Relaxed structures: SnPt23Al8

A second Sn atom was put on Pt sites at different distances from the first, in Sn-doped Pt3Al. All runs used one cell of 32 atoms, in which the atoms and the lattice relaxed.

SnPt23Al8 (P4/mmm), relaxed in r2SCAN:
{"group": "P4/mmm", "cell": {"a": 7.839, "c": 7.751}, "sites": [["Al", "4j", 0.2667, 0.2667, 0], ["Al", "4k", 0.2477, 0.2477, 0.5], ["Pt", "1b", 0, 0, 0.5], ["Pt", "1c", 0.5, 0.5, 0], ["Pt", "1d", 0.5, 0.5, 0.5], ["Pt", "2e", 0, 0.5, 0.5], ["Pt", "2f", 0, 0.5, 0], ["Pt", "8s", 0, 0.2497, 0.2447], ["Pt", "8t", 0.2489, 0.5, 0.2531], ["Sn", "1a", 0, 0, 0]]}

SnPt23Al8 (P4/mmm), relaxed in PBEsol:
{"group": "P4/mmm", "cell": {"a": 7.806, "c": 7.723}, "sites": [["Al", "4j", 0.266, 0.266, 0], ["Al", "4k", 0.2479, 0.2479, 0.5], ["Pt", "1b", 0, 0, 0.5], ["Pt", "1c", 0.5, 0.5, 0], ["Pt", "1d", 0.5, 0.5, 0.5], ["Pt", "2e", 0, 0.5, 0.5], ["Pt", "2f", 0, 0.5, 0], ["Pt", "8s", 0, 0.2499, 0.2454], ["Pt", "8t", 0.2491, 0.5, 0.2529], ["Sn", "1a", 0, 0, 0]]}

SnPt11Al4 (Pm), close pair, relaxed in r2SCAN:
{"group": "Pm", "cell": {"a": 7.832, "b": 7.887, "c": 7.834, "beta": 90.82}, "sites": [["Al", "2c", 0, 0.2294, 0.5188], ["Al", "2c", 0.4975, 0.2541, 0.4976], ["Al", "2c", 0.5192, 0.2288, 0], ["Al", "2c", 0.9889, 0.2246, 0.9883], ["Pt", "1a", 0.0025, 0, 0.7488], ["Pt", "1a", 0.2521, 0, 0.9977], ["Pt", "1a", 0.2522, 0, 0.4939], ["Pt", "1a", 0.4939, 0, 0.2515], ["Pt", "1a", 0.5009, 0, 0.7461], ["Pt", "1a", 0.7455, 0, 0.5008], ["Pt", "1a", 0.7498, 0, 0.0025], ["Pt", "1a", 0.9978, 0, 0.2527], ["Pt", "1b", 0.0048, 0.5, 0.7633], ["Pt", "1b", 0.2422, 0.5, 0.4986], ["Pt", "1b", 0.4983, 0.5, 0.2451], ["Pt", "1b", 0.5055, 0.5, 0.7529], ["Pt", "1b", 0.7555, 0.5, 0.5057], ["Pt", "1b", 0.76, 0.5, 0.005], ["Pt", "2c", 0.2337, 0.2563, 0.2336], ["Pt", "2c", 0.2557, 0.2486, 0.7481], ["Pt", "2c", 0.7481, 0.2485, 0.2558], ["Pt", "2c", 0.7504, 0.2513, 0.7504], ["Sn", "1b", 0.2649, 0.5, 0.9871], ["Sn", "1b", 0.9868, 0.5, 0.263]]}

SnPt11Al4 (Pm), close pair, relaxed in PBEsol:
{"group": "Pm", "cell": {"a": 7.802, "b": 7.854, "c": 7.803, "beta": 90.75}, "sites": [["Al", "2c", 0, 0.2308, 0.5183], ["Al", "2c", 0.4973, 0.2535, 0.4974], ["Al", "2c", 0.5186, 0.2304, 0], ["Al", "2c", 0.989, 0.2249, 0.9886], ["Pt", "1a", 0.0022, 0, 0.7487], ["Pt", "1a", 0.252, 0, 0.4943], ["Pt", "1a", 0.2522, 0, 0.998], ["Pt", "1a", 0.4943, 0, 0.2515], ["Pt", "1a", 0.5007, 0, 0.7462], ["Pt", "1a", 0.7458, 0, 0.5007], ["Pt", "1a", 0.7493, 0, 0.0022], ["Pt", "1a", 0.9981, 0, 0.2526], ["Pt", "1b", 0.004, 0.5, 0.7614], ["Pt", "1b", 0.2434, 0.5, 0.4992], ["Pt", "1b", 0.499, 0.5, 0.2454], ["Pt", "1b", 0.5052, 0.5, 0.7528], ["Pt", "1b", 0.7546, 0.5, 0.5054], ["Pt", "1b", 0.7592, 0.5, 0.0041], ["Pt", "2c", 0.2355, 0.2554, 0.2354], ["Pt", "2c", 0.2553, 0.2484, 0.7486], ["Pt", "2c", 0.7486, 0.2483, 0.2553], ["Pt", "2c", 0.7501, 0.2512, 0.75], ["Sn", "1b", 0.2637, 0.5, 0.9878], ["Sn", "1b", 0.9876, 0.5, 0.2624]]}

SnPt11Al4 (P4/mmm), middle pair, relaxed in r2SCAN:
{"group": "P4/mmm", "cell": {"a": 7.909, "c": 3.858}, "sites": [["Al", "4j", 0.2661, 0.2661, 0], ["Pt", "1c", 0.5, 0.5, 0], ["Pt", "2f", 0, 0.5, 0], ["Pt", "4m", 0, 0.2501, 0.5], ["Pt", "4o", 0.2481, 0.5, 0.5], ["Sn", "1a", 0, 0, 0]]}

SnPt11Al4 (P4/mmm), middle pair, relaxed in PBEsol:
{"group": "P4/mmm", "cell": {"a": 7.875, "c": 3.846}, "sites": [["Al", "4j", 0.2653, 0.2653, 0], ["Pt", "1c", 0.5, 0.5, 0], ["Pt", "2f", 0, 0.5, 0], ["Pt", "4m", 0, 0.2506, 0.5], ["Pt", "4o", 0.2483, 0.5, 0.5], ["Sn", "1a", 0, 0, 0]]}

SnPt11Al4 (Pm), far pair, relaxed in r2SCAN:
{"group": "Pm", "cell": {"a": 7.801, "b": 7.941, "c": 7.802, "beta": 90.07}, "sites": [["Al", "2c", 0.0187, 0.2499, 0.9813], ["Al", "2c", 0.4783, 0.2731, 0.0021], ["Al", "2c", 0.5022, 0.25, 0.4977], ["Al", "2c", 0.9978, 0.227, 0.5218], ["Pt", "1a", 0.0016, 0, 0.7698], ["Pt", "1a", 0.2368, 0, 0.4975], ["Pt", "1a", 0.2714, 0, 0.9992], ["Pt", "1a", 0.4998, 0, 0.2616], ["Pt", "1a", 0.5021, 0, 0.7367], ["Pt", "1a", 0.7619, 0, 0.4993], ["Pt", "1a", 0.998, 0, 0.2256], ["Pt", "1b", 0.0007, 0.5, 0.7289], ["Pt", "1b", 0.2303, 0.5, 0.9985], ["Pt", "1b", 0.2629, 0.5, 0.4979], ["Pt", "1b", 0.5007, 0.5, 0.2384], ["Pt", "1b", 0.5024, 0.5, 0.7629], ["Pt", "1b", 0.7385, 0.5, 0.5002], ["Pt", "1b", 0.7741, 0.5, 0.0021], ["Pt", "2c", 0.2411, 0.2488, 0.2513], ["Pt", "2c", 0.2545, 0.25, 0.7455], ["Pt", "2c", 0.7487, 0.2512, 0.759], ["Pt", "2c", 0.7518, 0.25, 0.2482], ["Sn", "1a", 0.7336, 0, 0.001], ["Sn", "1b", 0.999, 0.5, 0.2662]]}

SnPt11Al4 (Pm), far pair, relaxed in PBEsol:
{"group": "Pm", "cell": {"a": 7.774, "b": 7.9, "c": 7.774, "beta": 90.1}, "sites": [["Al", "2c", 0.0189, 0.25, 0.9811], ["Al", "2c", 0.4807, 0.2718, 0.0019], ["Al", "2c", 0.502, 0.25, 0.498], ["Al", "2c", 0.9981, 0.2283, 0.5193], ["Pt", "1a", 0.0012, 0, 0.7656], ["Pt", "1a", 0.2413, 0, 0.498], ["Pt", "1a", 0.2657, 0, 0.9994], ["Pt", "1a", 0.4992, 0, 0.2569], ["Pt", "1a", 0.5015, 0, 0.742], ["Pt", "1a", 0.7573, 0, 0.4997], ["Pt", "1a", 0.9982, 0, 0.2318], ["Pt", "1b", 0.0005, 0.5, 0.7343], ["Pt", "1b", 0.2344, 0.5, 0.9988], ["Pt", "1b", 0.258, 0.5, 0.4985], ["Pt", "1b", 0.5003, 0.5, 0.2427], ["Pt", "1b", 0.502, 0.5, 0.7586], ["Pt", "1b", 0.7431, 0.5, 0.5008], ["Pt", "1b", 0.7682, 0.5, 0.0018], ["Pt", "2c", 0.2422, 0.2487, 0.2513], ["Pt", "2c", 0.2545, 0.25, 0.7455], ["Pt", "2c", 0.7487, 0.2513, 0.7578], ["Pt", "2c", 0.7515, 0.25, 0.2486], ["Sn", "1a", 0.737, 0, 0.0013], ["Sn", "1b", 0.9987, 0.5, 0.2629]]}
